Relaxed structures: TaNbSb2

The amount of Ti in TaNbSb2 was varied, by putting it in place of one Ta atom (site 3 of 4) in cells of 32 and 16 atoms. In each cell the atoms and the lattice relaxed.

TaNbSb2 (P1), relaxed in PBEsol (VASP):
16
Lattice="1.8527 1.8445 6.0569 -0.0012 7.3755 0.0011 -7.4081 -3.6866 -0.0016" pbc="T T T"
Ta -5.56 -1.837 0.019
Nb -5.554 1.84 0.013
Nb -1.854 1.849 0.013
Ta -1.852 5.528 0.021
Sb -3.7 0.004 0.981
Sb -3.71 3.686 0.981
Sb -0.001 3.689 0.984
Sb -0.001 7.375 0.98
Nb -0.002 1.844 3.047
Nb -3.699 5.531 3.045
Ta -3.709 1.845 3.058
Ta 0.003 5.532 3.057
Sb -5.556 -0.006 4.009
Sb -1.852 0.001 4.012
Sb -5.556 3.696 4.011
Sb -1.852 3.687 4.008

TaNbSb2 (P1), relaxed in PBE (CP2K):
16
Lattice="1.8773 1.8709 6.1972 -0.0012 7.4808 0.0012 -7.5054 -3.7392 -0.002" pbc="T T T"
Ta -5.636 -1.861 0.015
Nb -5.624 1.864 0.006
Nb -1.879 1.878 0.007
Ta -1.875 5.605 0.017
Sb -3.747 0 1.011
Sb -3.76 3.743 1.01
Sb -0.001 3.745 1.015
Sb -0.001 7.477 1.008
Ta -3.755 1.872 3.118
Nb 0.002 1.869 3.111
Nb -3.75 5.61 3.111
Ta -0.001 5.612 3.12
Sb -5.626 0.004 4.108
Sb -1.877 0.003 4.117
Sb -5.631 3.739 4.11
Sb -1.875 3.739 4.102

Ti substituting for Ta (site 3 of 4) in TaNbSb2 (P1), 12.5% Ti, relaxed in PBEsol (VASP):
32
Lattice="7.4076 -3.6897 -0.0055 -1.8468 5.5355 -6.0468 1.8453 9.2201 6.0421" pbc="T T T"
Sb 5.562 1.84 -5.069
Ta 5.547 0.001 -2.988
Ti 1.848 3.69 -2.979
Nb 5.564 3.686 -3
Nb 1.854 7.384 -3.013
Sb 0.017 1.858 -2.057
Sb 3.693 5.515 -2.065
Sb 3.693 1.862 -2.05
Sb 0.013 5.521 -2.05
Sb 0.001 9.223 -2.045
Sb 3.701 9.233 -2.048
Nb 5.57 -1.847 -0.009
Ta 1.855 1.826 0.025
Ta 5.556 1.826 0.012
Nb 1.859 5.536 0.015
Nb 5.549 5.542 0
Ta 1.852 9.238 0.019
Ta 5.552 9.226 0.012
Nb 1.846 12.905 -0.005
Sb 3.707 -0.027 1.003
Sb 7.418 -0.009 0.972
Sb 3.707 3.689 0.965
Sb 7.404 3.691 0.965
Sb 3.701 7.379 0.966
Sb 7.405 7.386 0.973
Sb 3.71 11.087 1.004
Ta 7.393 1.84 3.042
Ta 3.69 5.537 3.039
Nb 7.404 5.539 3.034
Nb 3.702 9.212 3.032
Sb 1.839 7.383 3.995
Sb 5.548 7.372 3.997

Ti substituting for Ta (site 3 of 4) in TaNbSb2 (P1), 12.5% Ti, relaxed in PBE (CP2K):
32
Lattice="7.5104 -3.7416 -0.0054 -1.8729 5.613 -6.1869 1.8717 9.3513 6.1839" pbc="T T T"
Sb 5.638 1.862 -5.18
Ta 5.622 0 -3.064
Ti 1.877 3.743 -3.059
Nb 5.643 3.739 -3.075
Nb 1.878 7.487 -3.087
Sb 0.017 1.891 -2.096
Sb 3.746 1.885 -2.083
Sb 0.008 5.592 -2.089
Sb 3.747 5.596 -2.11
Sb 0.004 9.362 -2.085
Sb 3.752 9.363 -2.083
Nb 5.645 -1.871 -0.014
Ta 1.877 1.853 0.022
Ta 5.635 1.852 0.008
Nb 1.887 5.615 0.009
Nb 5.626 5.623 -0.004
Ta 1.875 9.37 0.015
Ta 5.631 9.354 0.008
Nb 1.875 13.086 -0.011
Sb 3.756 -0.02 1.03
Sb 7.52 -0.006 1.003
Sb 3.759 3.738 0.995
Sb 7.507 3.741 0.994
Sb 3.751 7.488 0.996
Sb 7.51 7.494 1.006
Sb 3.762 11.237 1.032
Ta 7.495 1.868 3.106
Ta 3.745 5.616 3.101
Nb 7.509 5.616 3.1
Nb 3.752 9.342 3.1
Sb 1.864 7.478 4.095
Sb 5.626 7.475 4.091

Ti substituting for Ta (site 3 of 4) in TaNbSb2 (P1), 25% Ti, relaxed in PBEsol (VASP):
16
Lattice="1.8437 1.8468 6.0743 -0.0006 7.3839 0.0011 -7.3669 -3.6914 -0.003" pbc="T T T"
Ta -5.52 -1.85 0.031
Nb -5.53 1.852 0.007
Ta -1.85 5.534 0.018
Sb -3.682 0.02 1.006
Sb -3.684 3.673 1.008
Sb 0.002 3.694 0.988
Sb -0.008 7.383 0.988
Nb -3.676 5.536 3.043
Ti -3.686 1.849 3.063
Nb 0.017 1.848 3.058
Ta -0.014 5.536 3.068
Sb -5.506 0.016 4.012
Sb -1.852 0.023 4.019
Sb -5.517 3.678 4.012
Sb -1.852 3.669 4.011
Nb 0.006 3.698 6.066

Ti substituting for Ta (site 3 of 4) in TaNbSb2 (P1), 25% Ti, relaxed in PBE (CP2K):
16
Lattice="1.8689 1.873 6.2144 -0.0008 7.4897 0.0009 -7.4712 -3.744 -0.002" pbc="T T T"
Ta -5.602 -1.876 0.027
Nb -5.606 1.878 -0.001
Ta -1.873 5.611 0.012
Sb -3.734 0.013 1.032
Sb -3.738 3.733 1.034
Sb 0.004 3.75 1.019
Sb -0.008 7.486 1.016
Ti -3.736 1.876 3.124
Nb 0.017 1.874 3.123
Nb -3.732 5.615 3.109
Ta -0.016 5.616 3.134
Sb -5.585 0.023 4.113
Sb -1.877 0.02 4.125
Sb -5.601 3.725 4.113
Sb -1.876 3.724 4.105
Nb 0.005 3.753 6.201
